Relaxed structures: Th3Ge2

Biaxial strain was applied to Th3Ge2 in the (001) plane. Positive strain is tensile. The atoms and the rest of the lattice relaxed, so that the only stress is the imposed one.

Th3Ge2 (P4/mbm), relaxed in r2SCAN:
{"group": "P4/mbm", "cell": {"a": 7.997, "c": 4.165}, "sites": [["Ge", "4g", 0.1212, 0.3788, 0], ["Th", "2a", 0, 0, 0], ["Th", "4h", 0.1768, 0.6768, 0.5]]}

Th3Ge2 (P4/mbm), relaxed in PBEsol:
{"group": "P4/mbm", "cell": {"a": 7.889, "c": 4.103}, "sites": [["Ge", "4g", 0.1192, 0.3808, 0], ["Th", "2a", 0, 0, 0], ["Th", "4h", 0.1785, 0.6785, 0.5]]}

Th3Ge2 (P4/mbm), -0.75% biaxial strain in the (001) plane, relaxed in r2SCAN:
{"group": "P4/mbm", "cell": {"a": 7.938, "c": 4.193}, "sites": [["Ge", "4g", 0.1203, 0.3797, 0], ["Th", "2a", 0, 0, 0], ["Th", "4h", 0.1778, 0.6778, 0.5]]}

Th3Ge2 (P4/mbm), -0.75% biaxial strain in the (001) plane, relaxed in PBEsol:
{"group": "P4/mbm", "cell": {"a": 7.83, "c": 4.135}, "sites": [["Ge", "4g", 0.1188, 0.3812, 0], ["Th", "2a", 0, 0, 0], ["Th", "4h", 0.1791, 0.6791, 0.5]]}

Th3Ge2 (P4/mbm), -1.5% biaxial strain in the (001) plane, relaxed in r2SCAN:
{"group": "P4/mbm", "cell": {"a": 7.878, "c": 4.223}, "sites": [["Ge", "4g", 0.1197, 0.3804, 0], ["Th", "2a", 0, 0, 0], ["Th", "4h", 0.1786, 0.6786, 0.5]]}

Th3Ge2 (P4/mbm), -1.5% biaxial strain in the (001) plane, relaxed in PBEsol:
{"group": "P4/mbm", "cell": {"a": 7.771, "c": 4.17}, "sites": [["Ge", "4g", 0.1185, 0.3815, 0], ["Th", "2a", 0, 0, 0], ["Th", "4h", 0.1797, 0.6797, 0.5]]}

Th3Ge2 (P4/mbm), -2.25% biaxial strain in the (001) plane, relaxed in r2SCAN:
{"group": "P4/mbm", "cell": {"a": 7.818, "c": 4.256}, "sites": [["Ge", "4g", 0.1191, 0.3809, 0], ["Th", "2a", 0, 0, 0], ["Th", "4h", 0.1794, 0.6794, 0.5]]}

Th3Ge2 (P4/mbm), -2.25% biaxial strain in the (001) plane, relaxed in PBEsol:
{"group": "P4/mbm", "cell": {"a": 7.712, "c": 4.207}, "sites": [["Ge", "4g", 0.1183, 0.3817, 0], ["Th", "2a", 0, 0, 0], ["Th", "4h", 0.1802, 0.6802, 0.5]]}

Th3Ge2 (P4/mbm), -2.25% biaxial strain in the (001) plane, other dimensions held, relaxed in r2SCAN:
{"group": "P4/mbm", "cell": {"a": 7.818, "c": 4.164}, "sites": [["Ge", "4g", 0.1187, 0.3813, 0], ["Th", "2a", 0, 0, 0], ["Th", "4h", 0.1791, 0.6791, 0.5]]}

Th3Ge2 (P4/mbm), -2.25% biaxial strain in the (001) plane, other dimensions held, relaxed in PBEsol:
{"group": "P4/mbm", "cell": {"a": 7.712, "c": 4.104}, "sites": [["Ge", "4g", 0.1179, 0.3821, 0], ["Th", "2a", 0, 0, 0], ["Th", "4h", 0.1799, 0.6799, 0.5]]}
